Relaxed structures: MnRh2O4

In MnRh2O4, one Mn atom in 4 was replaced by Fe or Bi. All runs used one cell of 28 atoms, in which the atoms and the lattice relaxed.

MnRh2O4 (I41/amd), spin-polarized, relaxed in r2SCAN (VASP):
{"group": "I4_1/amd", "origin": 2, "cell": {"a": 6.097, "c": 8.612}, "sites": [["Mn", "4a", 0, 0.25, 0.875], ["O", "16h", 0, 0.0237, 0.2616], ["Rh", "8d", 0, 0, 0.5]]}

MnRh2O4 (started in I41/amd), spin-polarized, relaxed in PBEsol (VASP):
{"group": "Fd-3m", "origin": 2, "cell": {"a": 8.54}, "sites": [["Mn", "8a", 0.125, 0.125, 0.125], ["O", "32e", 0.0112, 0.0112, 0.7388], ["Rh", "16d", 0, 0, 0.5]]}

Fe substituting for Mn in MnRh2O4 (I41/amd), 1 in 4, spin-polarized, relaxed in r2SCAN (VASP):
{"group": "P-4m2", "cell": {"a": 6.073, "c": 8.626}, "sites": [["Fe", "1a", 0, 0, 0], ["Mn", "1c", 0.5, 0.5, 0.5], ["Mn", "2g", 0, 0.5, 0.7504], ["O", "4j", 0, 0.2279, 0.6122], ["O", "4j", 0, 0.2686, 0.135], ["O", "4k", 0.2269, 0.5, 0.3623], ["O", "4k", 0.2729, 0.5, 0.8868], ["Rh", "4j", 0, 0.2496, 0.3745], ["Rh", "4k", 0.2493, 0.5, 0.1245]]}

Fe substituting for Mn in MnRh2O4 (I41/amd), 1 in 4, spin-polarized, relaxed in PBEsol (VASP):
{"group": "P-4m2", "cell": {"a": 6.027, "c": 8.523}, "sites": [["Fe", "1a", 0, 0, 0], ["Mn", "1c", 0.5, 0.5, 0.5], ["Mn", "2g", 0, 0.5, 0.7496], ["O", "4j", 0, 0.2283, 0.6133], ["O", "4j", 0, 0.268, 0.1331], ["O", "4k", 0.2277, 0.5, 0.363], ["O", "4k", 0.2724, 0.5, 0.8854], ["Rh", "4j", 0, 0.2497, 0.3739], ["Rh", "4k", 0.2491, 0.5, 0.1242]]}

Bi substituting for Mn in MnRh2O4 (I41/amd), 1 in 4, spin-polarized, relaxed in r2SCAN (VASP):
{"group": "P-4m2", "cell": {"a": 6.17, "c": 8.755}, "sites": [["Bi", "1a", 0, 0, 0], ["Mn", "1c", 0.5, 0.5, 0.5], ["Mn", "2g", 0, 0.5, 0.7487], ["O", "4j", 0, 0.2236, 0.615], ["O", "4j", 0, 0.2887, 0.1506], ["O", "4k", 0.2264, 0.5, 0.3677], ["O", "4k", 0.2723, 0.5, 0.8903], ["Rh", "4j", 0, 0.2522, 0.3802], ["Rh", "4k", 0.2532, 0.5, 0.1296]]}

Bi substituting for Mn in MnRh2O4 (I41/amd), 1 in 4, spin-polarized, relaxed in PBEsol (VASP):
{"group": "P-4m2", "cell": {"a": 6.114, "c": 8.695}, "sites": [["Bi", "1a", 0, 0, 0], ["Mn", "1c", 0.5, 0.5, 0.5], ["Mn", "2g", 0, 0.5, 0.7497], ["O", "4j", 0, 0.2245, 0.6156], ["O", "4j", 0, 0.2903, 0.1526], ["O", "4k", 0.2278, 0.5, 0.3686], ["O", "4k", 0.2716, 0.5, 0.8908], ["Rh", "4j", 0, 0.2524, 0.3809], ["Rh", "4k", 0.2536, 0.5, 0.13]]}
